Relaxed structures: TaWS2Se2

In TaWS2Se2, every Ta atom was replaced by V, Nb or Re. Each began in the structure of TaWS2Se2, and the atoms and the lattice relaxed within its symmetry.

ReWS2Se2 (P3m1), unstable to distortion according to a learned potential, relaxed in PBE+D3(BJ) (VASP):
{"group": "P3m1", "cell": {"a": 3.187, "c": 12.504}, "sites": [["Re", "1a", 0, 0, 0.7355], ["S", "1a", 0, 0, 0.3849], ["S", "1c", "2/3", "1/3", 0.6167], ["Se", "1a", 0, 0, 0.1219], ["Se", "1c", "2/3", "1/3", 0.8802], ["W", "1c", "2/3", "1/3", 0.2608]]}

VWS2Se2 (P3m1), held on the lattice of TaWS2Se2, spin-polarized, relaxed in PBE+D3(BJ) (VASP):
{"group": "P3m1", "cell": {"a": 3.29, "c": 12.371}, "sites": [["S", "1a", 0, 0, 0.3837], ["S", "1c", "2/3", "1/3", 0.624], ["Se", "1a", 0, 0, 0.1242], ["Se", "1c", "2/3", "1/3", 0.8696], ["V", "1a", 0, 0, 0.7369], ["W", "1c", "2/3", "1/3", 0.2616]]}
